Relaxed structures: Ta2CSeTe

In Ta2CSeTe, a fraction x of the Te atoms was replaced by S. Every composition used one cell of 10 atoms with 2 of these sites, and the atoms and the lattice relaxed.

Ta2CSeTe (Cm), relaxed in r2SCAN+D3(BJ) (our DFT code):
{"group": "Cm", "cell": {"a": 5.823, "b": 3.361, "c": 9.325, "beta": 90.01}, "sites": [["C", "2a", 0.1667, 0.5, 0.8844], ["Se", "2a", 0.3335, 0, 0.1944], ["Ta", "2a", 0.3337, 0, 0.7672], ["Ta", "2a", 0.4998, 0.5, 0.0079], ["Te", "2a", 0.4996, 0.5, 0.5474]]}

Ta2CSeTe (Cm), relaxed in rVV10 (our DFT code):
{"group": "Cm", "cell": {"a": 5.905, "b": 3.408, "c": 9.445, "beta": 90.02}, "sites": [["C", "2a", 0.1667, 0.5, 0.8843], ["Se", "2a", 0.3336, 0, 0.1953], ["Ta", "2a", 0.3337, 0, 0.7679], ["Ta", "2a", 0.4998, 0.5, 0.0072], ["Te", "2a", 0.4996, 0.5, 0.5465]]}

Ta2CSeTe (Cm), relaxed in BEEF-vdW (VASP):
{"group": "Cm", "cell": {"a": 5.865, "b": 3.385, "c": 9.64, "beta": 90.01}, "sites": [["C", "2a", 0.1667, 0.5, 0.8843], ["Se", "2a", 0.3335, 0, 0.1877], ["Ta", "2a", 0.3337, 0, 0.7703], ["Ta", "2a", 0.4998, 0.5, 0.0042], ["Te", "2a", 0.4996, 0.5, 0.5548]]}

Ta2CSeTe (Cm), relaxed in r2SCAN+rVV10 (our DFT code):
{"group": "Cm", "cell": {"a": 5.83, "b": 3.366, "c": 9.376, "beta": 90.03}, "sites": [["C", "2a", 0.1667, 0.5, 0.8844], ["Se", "2a", 0.3336, 0, 0.1929], ["Ta", "2a", 0.3337, 0, 0.7678], ["Ta", "2a", 0.4999, 0.5, 0.0072], ["Te", "2a", 0.4995, 0.5, 0.549]]}

Ta2CSeTe (Cm), relaxed in HSE06+D3(BJ) (our DFT code):
{"group": "Cm", "cell": {"a": 5.727, "b": 3.305, "c": 8.997, "beta": 90.01}, "sites": [["C", "2a", 0.1666, 0.5, 0.8846], ["Se", "2a", 0.3334, 0, 0.2063], ["Ta", "2a", 0.3336, 0, 0.7622], ["Ta", "2a", 0.4999, 0.5, 0.0128], ["Te", "2a", 0.4998, 0.5, 0.5353]]}

Ta4C2Se2TeS (Cm), relaxed in rVV10 (our DFT code):
{"group": "Cm", "cell": {"a": 19.556, "b": 3.363, "c": 5.828, "beta": 107.26}, "sites": [["C", "2a", 0.0587, 0.5, 0.2269], ["C", "2a", 0.0603, 0, 0.7252], ["S", "2a", 0.2089, 0, 0.2074], ["Se", "2a", 0.4007, 0, 0.7336], ["Se", "2a", 0.4008, 0.5, 0.2367], ["Ta", "2a", 0.121, 0, 0.4478], ["Ta", "2a", 0.1211, 0.5, 0.9589], ["Ta", "2a", 0.4967, 0.5, 0.9946], ["Ta", "2a", 0.4978, 0, 0.4998], ["Te", "2a", 0.2327, 0.5, 0.7345]]}

Ta4C2Se2TeS (Cm), relaxed in BEEF-vdW (VASP):
{"group": "Cm", "cell": {"a": 20.088, "b": 3.342, "c": 5.792, "beta": 106.62}, "sites": [["C", "2a", 0.0588, 0.5, 0.227], ["C", "2a", 0.0602, 0, 0.725], ["S", "2a", 0.2035, 0, 0.2015], ["Se", "2a", 0.406, 0, 0.7402], ["Se", "2a", 0.4064, 0.5, 0.2421], ["Ta", "2a", 0.119, 0, 0.4457], ["Ta", "2a", 0.119, 0.5, 0.9562], ["Ta", "2a", 0.499, 0.5, 0.9968], ["Ta", "2a", 0.4998, 0, 0.5024], ["Te", "2a", 0.2269, 0.5, 0.7286]]}

Ta4C2Se2TeS (Cm), relaxed in r2SCAN+rVV10 (our DFT code):
{"group": "Cm", "cell": {"a": 19.432, "b": 3.324, "c": 5.76, "beta": 107.09}, "sites": [["C", "2a", 0.0588, 0.5, 0.2272], ["C", "2a", 0.0602, 0, 0.725], ["S", "2a", 0.2078, 0, 0.2056], ["Se", "2a", 0.4023, 0, 0.7361], ["Se", "2a", 0.4025, 0.5, 0.2386], ["Ta", "2a", 0.1208, 0.5, 0.9582], ["Ta", "2a", 0.1208, 0, 0.4469], ["Ta", "2a", 0.4969, 0.5, 0.9953], ["Ta", "2a", 0.4979, 0, 0.5002], ["Te", "2a", 0.2309, 0.5, 0.7323]]}

Ta4C2Se2TeS (Cm), relaxed in HSE06+D3(BJ) (our DFT code):
{"group": "Cm", "cell": {"a": 18.65, "b": 3.271, "c": 5.668, "beta": 107.49}, "sites": [["C", "2a", 0.0587, 0.5, 0.2268], ["C", "2a", 0.0602, 0, 0.7254], ["S", "2a", 0.215, 0, 0.212], ["Se", "2a", 0.3954, 0.5, 0.2331], ["Se", "2a", 0.3956, 0, 0.7291], ["Ta", "2a", 0.1236, 0, 0.4499], ["Ta", "2a", 0.1237, 0.5, 0.9611], ["Ta", "2a", 0.4941, 0.5, 0.9934], ["Ta", "2a", 0.4951, 0, 0.4968], ["Te", "2a", 0.2374, 0.5, 0.7377]]}

Ta2CSeS (Cm), relaxed in r2SCAN+D3(BJ) (our DFT code):
{"group": "Cm", "cell": {"a": 5.697, "b": 3.292, "c": 8.785, "beta": 90.01}, "sites": [["C", "2a", 0.3334, 0, 0.8776], ["S", "2a", 0.4999, 0.5, 0.5612], ["Se", "2a", 0.1668, 0.5, 0.2114], ["Ta", "2a", 0, 0, 0.008], ["Ta", "2a", 0.1665, 0.5, 0.7431]]}

Ta2CSeS (Cm), relaxed in rVV10 (our DFT code):
{"group": "Cm", "cell": {"a": 5.768, "b": 3.333, "c": 8.881, "beta": 90.01}, "sites": [["C", "2a", 0.3334, 0, 0.8774], ["S", "2a", 0.5, 0.5, 0.5601], ["Se", "2a", 0.1668, 0.5, 0.2134], ["Ta", "2a", 0, 0, 0.0074], ["Ta", "2a", 0.1665, 0.5, 0.7429]]}

Ta2CSeS (Cm), relaxed in r2SCAN+rVV10 (our DFT code):
{"group": "Cm", "cell": {"a": 5.703, "b": 3.295, "c": 8.834, "beta": 90.02}, "sites": [["C", "2a", 0.3334, 0, 0.8776], ["S", "2a", 0.4998, 0.5, 0.5626], ["Se", "2a", 0.1671, 0.5, 0.2099], ["Ta", "2a", 0.1666, 0.5, 0.7439], ["Ta", "2a", 0.4999, 0.5, 0.0072]]}

Ta2CSeS (Cm), relaxed in HSE06+D3(BJ) (our DFT code):
{"group": "Cm", "cell": {"a": 5.619, "b": 3.246, "c": 8.523, "beta": 90.07}, "sites": [["C", "2a", 0.3334, 0, 0.1226], ["S", "2a", 0.0007, 0, 0.4488], ["Se", "2a", 0.1661, 0.5, 0.7784], ["Ta", "2a", 0.1668, 0.5, 0.2611], ["Ta", "2a", 0.4997, 0.5, 0.9878]]}
